Sr2AgAl (P4/mmm)

This crystal was built from Sr2AgZn (P4/mmm) by replacing Zn by Al.

Method
The geometry is from r2SCAN (our DFT code, 500 eV cutoff) under symmetry constraints. Values from PBEsol (our DFT code) follow a separate relaxation.

Computing times, on virtual CPUs of a shared AMD EPYC server
Method | k-points | One run
r2SCAN (our DFT code) | 10×10×5 | 35 s on 1 CPU
PBEsol (our DFT code) | 10×10×5 | 20 s on 1 CPU
MS2 (VASP) | 10×10×5 | not given
HSE06 (our DFT code) | 8×8×4 | 69 s on 2 CPUs
One run is the wall time to compute the 4-atom cell from scratch, at fixed geometry with those k-points, plus any analysis of its bands, orbitals and charges, which differs between methods.

A machine-learned potential finds that this structure, once disturbed, distorts and gains at least 28 meV per atom. The plasma energy is the unscreened one, from the bands' slopes on the Fermi surface, which was sampled on a fine grid of its own, and not on the k-mesh. It is not the plasmon's energy, which is shifted by transitions between bands. Among metals that have been measured, Drude fits to optical data mostly come within 10% of such values for simple and noble metals. They are up to about 40% lower for transition metals and their compounds, and lower still for strongly correlated ones. The mean over directions is a root mean square. The product ρλ of resistivity and mean free path follows from the Fermi surface alone, which was sampled on a fine grid of its own, and not on the k-mesh. It assumes one mean free path λ for all electrons, and gives neither ρ nor λ by itself. The smaller it is, the less resistivity a thin film's or wire's surfaces add. As a guide to real films it is rough: among metals that have been measured, fits to resistivity against thickness match it for some, and are larger for most, at times tenfold. The mean over directions is a harmonic one.

Structure
The crystal is tetragonal (P4/mmm). Its primitive cell in fractional coordinates:
a, b, c = 3.842, 3.842, 8.219 Å; α, β, γ = 90°, 90°, 90°
Al 0.5 0.5 0.5
Sr 0 0 0.2453
Sr 0 0 0.7547
Ag 0.5 0.5 0

Stability
At 0 K, PBEsol finds no imaginary vibration at the zone centre, though the machine-learned potential MACE-MPA-0 finds it unstable, with imaginary vibration in a supercell of 16 atoms (down to 48i cm⁻¹).

Properties
Method | Formation energy (eV/atom) | Volume per atom (Å³) | Drude plasma energy (mean over directions), in eV | Resistivity times mean free path, ρλ (mean over directions), in 10⁻¹⁶ Ω m²
r2SCAN | −0.166 | 30.33 | 4.27 | 15.6
PBEsol | −0.152 | 28.91 | 4.21 | 15.4

It has no band gap in r2SCAN. It has none in HSE06 either.